Relaxed structures: PdIn2

The outermost plane of In on both faces of a (010) film of PdIn2 was replaced by Ga, Sn or Au. The film has 12 atoms in its cell. They relaxed, at the in-plane lattice that an earlier step gave it.

A (010) film of PdIn2, about 7 Å thick ({100} on the underlying tetragonal axes), relaxed in PBEsol (VASP):
12
Lattice="3.6314 0 0 0 8.7787 0 0 0 18.4764" pbc="T T F"
In 1.816 2.934 6.399
In 1.816 5.844 6.399
Pd 1.816 0 6.906
In 0 1.47 8.317
In 0 7.309 8.317
Pd 0 4.389 8.486
Pd 1.816 0 9.99
In 1.816 2.92 10.16
In 1.816 5.859 10.16
Pd 0 4.389 11.57
In 0 1.455 12.078
In 0 7.324 12.078

A (010) film of PdIn2, about 7 Å thick ({100} on the underlying tetragonal axes), relaxed in WC (SIESTA):
12
Lattice="3.6314 0 0 0 8.7787 0 0 0 18.4764" pbc="T T F"
In 1.816 2.929 6.351
In 1.816 5.85 6.351
Pd 1.816 0 6.866
In 0 1.473 8.309
In 0 7.305 8.309
Pd 0 4.389 8.461
Pd 1.816 0 10.015
In 1.816 2.916 10.168
In 1.816 5.863 10.168
Pd 0 4.389 11.61
In 0 1.461 12.125
In 0 7.318 12.125

A (010) film of PdIn2, about 7 Å thick ({100} on the underlying tetragonal axes), with Ga for the outermost In, relaxed in PBEsol (VASP):
12
Lattice="3.6314 0 0 0 8.7787 0 0 0 18.6793" pbc="T T F"
Ga 1.816 3.109 6.892
Ga 1.816 5.67 6.892
Pd 1.816 0 7.021
In 0 1.491 8.34
In 0 7.288 8.34
Pd 0 4.389 8.603
Pd 1.816 0 10.076
In 1.816 2.899 10.34
In 1.816 5.88 10.34
Pd 0 4.389 11.659
Ga 0 1.281 11.787
Ga 0 7.498 11.787

A (010) film of PdIn2, about 7 Å thick ({100} on the underlying tetragonal axes), with Ga for the outermost In, relaxed in WC (SIESTA):
12
Lattice="3.6314 0 0 0 8.7787 0 0 0 18.6793" pbc="T T F"
Ga 1.816 3.091 6.832
Ga 1.816 5.688 6.832
Pd 1.816 0 6.974
In 0 1.49 8.341
In 0 7.289 8.341
Pd 0 4.389 8.588
Pd 1.816 0 10.091
In 1.816 2.899 10.338
In 1.816 5.879 10.338
Pd 0 4.389 11.705
Ga 0 1.298 11.847
Ga 0 7.481 11.847

A (010) film of PdIn2, about 7 Å thick ({100} on the underlying tetragonal axes), with Sn for the outermost In, relaxed in PBEsol (VASP):
12
Lattice="3.6314 0 0 0 8.7787 0 0 0 18.6793" pbc="T T F"
Sn 1.816 2.915 6.524
Sn 1.816 5.863 6.524
Pd 1.816 0 7.109
Pd 0 4.389 8.356
In 0 1.452 8.469
In 0 7.327 8.469
In 1.816 2.938 10.21
In 1.816 5.841 10.21
Pd 1.816 0 10.324
Pd 0 4.389 11.57
Sn 0 1.474 12.155
Sn 0 7.305 12.155

A (010) film of PdIn2, about 7 Å thick ({100} on the underlying tetragonal axes), with Sn for the outermost In, relaxed in WC (SIESTA):
12
Lattice="3.6314 0 0 0 8.7787 0 0 0 18.6793" pbc="T T F"
Sn 1.816 2.912 6.462
Sn 1.816 5.867 6.462
Pd 1.816 0 7.051
Pd 0 4.389 8.346
In 0 1.457 8.454
In 0 7.321 8.454
In 1.816 2.932 10.225
In 1.816 5.847 10.225
Pd 1.816 0 10.333
Pd 0 4.389 11.628
Sn 0 1.478 12.217
Sn 0 7.301 12.217

A (010) film of PdIn2, about 7 Å thick ({100} on the underlying tetragonal axes), with Au for the outermost In, relaxed in PBEsol (VASP):
12
Lattice="3.6314 0 0 0 8.7787 0 0 0 18.6793" pbc="T T F"
Pd 1.816 0 6.949
Au 1.816 3.037 7.007
Au 1.816 5.741 7.007
In 0 1.484 8.282
In 0 7.295 8.282
Pd 0 4.389 8.744
Pd 1.816 0 9.936
In 1.816 2.905 10.397
In 1.816 5.873 10.397
Au 0 1.352 11.673
Pd 0 4.389 11.731
Au 0 7.427 11.673

A (010) film of PdIn2, about 7 Å thick ({100} on the underlying tetragonal axes), with Au for the outermost In, relaxed in WC (SIESTA):
12
Lattice="3.6314 0 0 0 8.7787 0 0 0 18.6793" pbc="T T F"
Pd 1.816 0 6.916
Au 1.816 3.024 6.915
Au 1.816 5.755 6.915
In 0 1.485 8.301
In 0 7.294 8.301
Pd 0 4.389 8.681
Pd 1.816 0 9.999
In 1.816 2.905 10.378
In 1.816 5.874 10.378
Au 0 1.365 11.764
Pd 0 4.389 11.763
Au 0 7.413 11.764
